Relaxed structures: BaMnP2Se8

Films of BaMnP2Se8 were cut with (10-10) or (11-20) faces. Each has the bulk's composition, and bare surfaces. Indices refer to the conventional cell of the ordered crystal (P-3). The in-plane lattice was held at the bulk's, and all atoms relaxed.

The (11-20) surface of BaMnP2Se8 (P-3), 9.1 Å film, spin-polarized, relaxed in r2SCAN:
36
Lattice="9.0445 0 0 0 10.7842 0 0 0 21.3121" pbc="T T F"
Se 3.738 5.658 5.474
Se 0.36 7.257 5.63
P 2.411 7.288 6.219
Se 6.03 3.704 6.72
Se 5.032 0.139 6.947
Se 8.458 1.306 7.43
P 6.4 1.78 7.828
Mn 4.362 5.25 7.799
Ba 8.971 4.982 7.979
Se 2.848 7.038 8.408
Se 2.795 3.374 8.494
Se 3.323 10.779 8.499
Se 6.11 5.487 9.634
Se 6.213 9.237 9.605
Se 5.988 1.894 10.039
Se 8.946 7.378 10.389
Ba 0 0 10.656
Mn 4.522 0 10.656
P 2.282 3.429 10.651
P 6.762 7.355 10.661
Se 0.098 3.406 10.923
Se 3.056 8.891 11.273
Se 2.832 1.547 11.708
Se 2.934 5.297 11.678
Se 5.722 0.005 12.813
Se 6.249 7.411 12.818
Se 6.196 3.746 12.904
Ba 0.073 5.802 13.333
Mn 4.682 5.535 13.513
P 2.645 9.004 13.484
Se 0.586 9.478 13.882
Se 4.013 10.645 14.365
Se 3.014 7.08 14.592
P 6.633 3.496 15.093
Se 8.685 3.527 15.682
Se 5.307 5.127 15.838

The (11-20) surface of BaMnP2Se8 (P-3), 9.1 Å film, spin-polarized, relaxed in PBEsol:
36
Lattice="8.8115 0 0 0 10.5331 0 0 0 21.3121" pbc="T T F"
Se 3.228 5.417 5.724
Se 0.073 7.407 6.068
P 2.193 7.342 6.419
Se 5.829 3.72 6.745
Se 4.755 0.236 6.899
Se 8.275 1.311 7.445
P 6.202 1.772 7.818
Ba 0.046 4.834 7.947
Mn 4.131 5.118 7.868
Se 2.839 3.192 8.532
Se 3.186 0.053 8.641
Se 2.798 6.889 8.612
Se 5.939 5.305 9.524
Se 6.011 9.099 9.532
Se 5.814 1.836 10.06
Se 8.732 7.172 10.396
P 6.54 7.194 10.585
Ba 0 0 10.656
Mn 4.406 0 10.656
P 2.271 3.339 10.727
Se 0.08 3.361 10.916
Se 2.998 8.697 11.252
Se 2.8 1.434 11.78
Se 2.872 5.228 11.788
Se 6.013 3.644 12.701
Se 5.626 10.48 12.671
Se 5.973 7.341 12.78
Mn 4.68 5.415 13.444
Ba 8.766 5.7 13.365
P 2.609 8.761 13.494
Se 0.537 9.223 13.867
Se 4.057 10.297 14.413
Se 2.982 6.813 14.567
P 6.618 3.191 14.894
Se 8.739 3.126 15.244
Se 5.584 5.116 15.588
